Relaxed structures: TlCoCl3

Biaxial strain was applied to TlCoCl3 in the (10-10) plane. Positive strain is tensile. The atoms and the rest of the lattice relaxed, so that the only stress is the imposed one.

TlCoCl3 (P63/mmc), spin-polarized, relaxed in PBEsol:
{"group": "P6_3/mmc", "cell": {"a": 6.775, "c": 5.692}, "sites": [["Cl", "6h", 0.1621, 0.3242, 0.25], ["Co", "2a", 0, 0, 0], ["Tl", "2d", "1/3", "2/3", 0.75]]}

TlCoCl3 (P63/mmc), spin-polarized, relaxed in HSE06:
{"group": "P6_3/mmc", "cell": {"a": 7.033, "c": 6.028}, "sites": [["Cl", "6h", 0.1587, 0.3175, 0.25], ["Co", "2a", 0, 0, 0], ["Tl", "2d", "1/3", "2/3", 0.75]]}

TlCoCl3 (P63/mmc), -0.8% biaxial strain in the (10-10) plane, spin-polarized, relaxed in PBEsol:
{"group": "Cmcm", "cell": {"a": 6.721, "b": 11.807, "c": 5.646}, "sites": [["Cl", "4c", 0, 0.162, 0.75], ["Cl", "8g", 0.245, 0.0809, 0.25], ["Co", "4a", 0, 0, 0], ["Tl", "4c", 0, 0.3332, 0.25]]}

TlCoCl3 (P63/mmc), -0.8% biaxial strain in the (10-10) plane, spin-polarized, relaxed in r2SCAN (doubtful: the cells may be in different spin or electronic states, so their differences needn't come from the stated change):
{"group": "Cmcm", "cell": {"a": 6.863, "b": 12.085, "c": 5.87}, "sites": [["Cl", "4c", 0, 0.1612, 0.75], ["Cl", "8g", 0.242, 0.0816, 0.25], ["Co", "4a", 0, 0, 0], ["Tl", "4c", 0, 0.3295, 0.25]]}

TlCoCl3 (P63/mmc), -0.8% biaxial strain in the (10-10) plane, spin-polarized, relaxed in HSE06:
{"group": "Cmcm", "cell": {"a": 6.975, "b": 12.241, "c": 5.979}, "sites": [["Cl", "4c", 0, 0.1585, 0.75], ["Cl", "8g", 0.2401, 0.0794, 0.25], ["Co", "4a", 0, 0, 0], ["Tl", "4c", 0, 0.3333, 0.25]]}

TlCoCl3 (P63/mmc), -1.6% biaxial strain in the (10-10) plane, spin-polarized, relaxed in PBEsol:
{"group": "Cmcm", "cell": {"a": 6.667, "b": 11.881, "c": 5.601}, "sites": [["Cl", "4c", 0, 0.162, 0.75], ["Cl", "8g", 0.2468, 0.0807, 0.25], ["Co", "4a", 0, 0, 0], ["Tl", "4c", 0, 0.3322, 0.25]]}

TlCoCl3 (P63/mmc), -1.6% biaxial strain in the (10-10) plane, spin-polarized, relaxed in r2SCAN (doubtful: the cells may be in different spin or electronic states, so their differences needn't come from the stated change):
{"group": "Cmcm", "cell": {"a": 6.807, "b": 12.159, "c": 5.823}, "sites": [["Cl", "4c", 0, 0.1613, 0.75], ["Cl", "8g", 0.2435, 0.0814, 0.25], ["Co", "4a", 0, 0, 0], ["Tl", "4c", 0, 0.3283, 0.25]]}

TlCoCl3 (P63/mmc), -1.6% biaxial strain in the (10-10) plane, spin-polarized, relaxed in HSE06:
{"group": "Cmcm", "cell": {"a": 6.919, "b": 12.312, "c": 5.931}, "sites": [["Cl", "4c", 0, 0.1582, 0.75], ["Cl", "8g", 0.242, 0.0793, 0.25], ["Co", "4a", 0, 0, 0], ["Tl", "4c", 0, 0.3342, 0.25]]}

TlCoCl3 (P63/mmc), -2.4% biaxial strain in the (10-10) plane, spin-polarized, relaxed in PBEsol:
{"group": "Cmcm", "cell": {"a": 6.613, "b": 11.958, "c": 5.555}, "sites": [["Cl", "4c", 0, 0.1621, 0.75], ["Cl", "8g", 0.2484, 0.0804, 0.25], ["Co", "4a", 0, 0, 0], ["Tl", "4c", 0, 0.3309, 0.25]]}

TlCoCl3 (P63/mmc), -2.4% biaxial strain in the (10-10) plane, spin-polarized, relaxed in r2SCAN (doubtful: the cells may be in different spin or electronic states, so their differences needn't come from the stated change):
{"group": "Cmcm", "cell": {"a": 6.752, "b": 12.235, "c": 5.775}, "sites": [["Cl", "4c", 0, 0.1615, 0.75], ["Cl", "8g", 0.2448, 0.0811, 0.25], ["Co", "4a", 0, 0, 0], ["Tl", "4c", 0, 0.327, 0.25]]}

TlCoCl3 (P63/mmc), -2.4% biaxial strain in the (10-10) plane, spin-polarized, relaxed in HSE06:
{"group": "Cmcm", "cell": {"a": 6.862, "b": 12.382, "c": 5.883}, "sites": [["Cl", "4c", 0, 0.1579, 0.75], ["Cl", "8g", 0.2438, 0.0793, 0.25], ["Co", "4a", 0, 0, 0], ["Tl", "4c", 0, 0.3341, 0.25]]}

TlCoCl3 (P63/mmc), -2.4% biaxial strain in the (10-10) plane, other dimensions held, spin-polarized, relaxed in PBEsol:
{"group": "Cmcm", "cell": {"a": 6.613, "b": 11.735, "c": 5.555}, "sites": [["Cl", "4c", 0, 0.1639, 0.75], ["Cl", "8g", 0.2486, 0.0814, 0.25], ["Co", "4a", 0, 0, 0], ["Tl", "4c", 0, 0.3316, 0.25]]}

TlCoCl3 (P63/mmc), -2.4% biaxial strain in the (10-10) plane, other dimensions held, spin-polarized, relaxed in r2SCAN (doubtful: the cells may be in different spin or electronic states, so their differences needn't come from the stated change):
{"group": "Cmcm", "cell": {"a": 6.752, "b": 11.982, "c": 5.775}, "sites": [["Cl", "4c", 0, 0.1634, 0.75], ["Cl", "8g", 0.2452, 0.0824, 0.25], ["Co", "4a", 0, 0, 0], ["Tl", "4c", 0, 0.3291, 0.25]]}

TlCoCl3 (P63/mmc), -2.4% biaxial strain in the (10-10) plane, other dimensions held, spin-polarized, relaxed in HSE06:
{"group": "Cmcm", "cell": {"a": 6.862, "b": 12.178, "c": 5.883}, "sites": [["Cl", "4c", 0, 0.16, 0.75], ["Cl", "8g", 0.2438, 0.0803, 0.25], ["Co", "4a", 0, 0, 0], ["Tl", "4c", 0, 0.3329, 0.25]]}
